Computed properties of W2ReS4Se2 (Cm)

The starting structure is that of WS2 (R3m), with 1/3 of the S replaced by Se and 1/3 of the W replaced by Re in one ordered arrangement.

How was it computed?
Structure relaxed by r2SCAN+D3(BJ) in our DFT code. Also run on that structure: the hybrid HSE06+D3(BJ) (our DFT code). Relaxed separately: rVV10 (our DFT code).

Computing times, on virtual CPUs of a shared AMD EPYC server
Method | k-points | One run
r2SCAN+D3(BJ) (our DFT code) | 10×10×10 | 1.8 min on 4 CPUs
r2SCAN+D3(BJ) (VASP) | 10×10×10 | not given
rVV10 (our DFT code) | 10×10×10 | 2.8 min on 2 CPUs
r2SCAN (our DFT code) | 10×10×10 | 2.5 min on 2 CPUs
HSE06+D3(BJ) (our DFT code) | 10×10×10 | 2.6 min on 16 CPUs
One run is the wall time to compute the 9-atom cell from scratch, at fixed geometry with those k-points, plus any analysis of its bands, orbitals and charges, which differs between methods.

The formation energy's elemental references include the S8 molecule. HSE06+D3(BJ) tends to make a metal's bands too wide and its moments too large, so a GGA is often nearer to measurement. The density of states is a broadened average over interpolated bands, and can be 20% or more from the value at the Fermi level itself. The k-mesh alone can make changes of about 3% in the density of states, so its trend here is hardly resolved.

What does the calculation predict?
Property | Method and value
Formation energy (eV/atom) | r2SCAN+D3(BJ) gives −0.678, rVV10 gives −0.574
Volume per atom (Å³) | r2SCAN+D3(BJ) gives 18.70, rVV10 gives 19.37
Density of states at E_F (states/eV per atom) | r2SCAN+D3(BJ) gives 0.49, HSE06+D3(BJ) gives 0.29, rVV10 gives 0.53

It has no band gap in r2SCAN+D3(BJ), and the states at the Fermi level are mainly Re d and W d. It has none in HSE06+D3(BJ) either.

Where are the atoms?
The crystal is monoclinic (Cm). Its primitive cell in POSCAR format:
W2ReS4Se2
1.0
0 -3.219 0
-6.3652 1.6095 -0.0237
-1.1572 1.6095 -8.2197
S Se W Re
4 2 2 1
Direct
0.7778 0.7502 0.8053
0.112 0.7542 0.4698
0.441 0.7424 0.1395
0.6606 0.2348 0.0864
0.0088 0.2653 0.7522
0.3367 0.2617 0.4116
0.3322 0.9945 0.67
0.9969 0.9896 0.0042
0.6593 0.989 0.3296